Relaxed structures: HfZrNb2N4

Biaxial strain was applied to HfZrNb2N4 in the (100) plane. Positive strain is tensile. Indices refer to the conventional cell of the ordered crystal (Pmmm). On the tetragonal axes of the simpler crystal in which Zr and Hf aren't told apart, (100) is of the type {100}. The atoms and the rest of the lattice relaxed, so that the only stress is the imposed one.

HfZrNb2N4 (Pmmm), +0.75% biaxial strain in the (100) plane, relaxed in PBE (Quantum ESPRESSO):
{"group": "Pmmm", "cell": {"a": 3.151, "b": 4.528, "c": 6.412}, "sites": [["Hf", "1a", 0, 0, 0], ["N", "1e", 0, 0.5, 0], ["N", "1g", 0, 0.5, 0.5], ["N", "2s", 0.5, 0, 0.2442], ["Nb", "2t", 0.5, 0.5, 0.2514], ["Zr", "1c", 0, 0, 0.5]]}

HfZrNb2N4 (Pmmm), +1.5% biaxial strain in the (100) plane, relaxed in PBE (Quantum ESPRESSO):
{"group": "Pmmm", "cell": {"a": 3.131, "b": 4.562, "c": 6.46}, "sites": [["Hf", "1a", 0, 0, 0], ["N", "1e", 0, 0.5, 0], ["N", "1g", 0, 0.5, 0.5], ["N", "2s", 0.5, 0, 0.2441], ["Nb", "2t", 0.5, 0.5, 0.2513], ["Zr", "1c", 0, 0, 0.5]]}

HfZrNb2N4 (Pmmm), +2.25% biaxial strain in the (100) plane, relaxed in PBE (Quantum ESPRESSO):
{"group": "Pmmm", "cell": {"a": 3.114, "b": 4.595, "c": 6.507}, "sites": [["Hf", "1a", 0, 0, 0], ["N", "1e", 0, 0.5, 0], ["N", "1g", 0, 0.5, 0.5], ["N", "2s", 0.5, 0, 0.244], ["Nb", "2t", 0.5, 0.5, 0.2513], ["Zr", "1c", 0, 0, 0.5]]}

HfZrNb2N4 (Pmmm), +2.25% biaxial strain in the (100) plane, other dimensions held, relaxed in PBE (Quantum ESPRESSO):
{"group": "Pmmm", "cell": {"a": 3.174, "b": 4.595, "c": 6.507}, "sites": [["Hf", "1a", 0, 0, 0], ["N", "1e", 0, 0.5, 0], ["N", "1g", 0, 0.5, 0.5], ["N", "2s", 0.5, 0, 0.2437], ["Nb", "2t", 0.5, 0.5, 0.2517], ["Zr", "1c", 0, 0, 0.5]]}
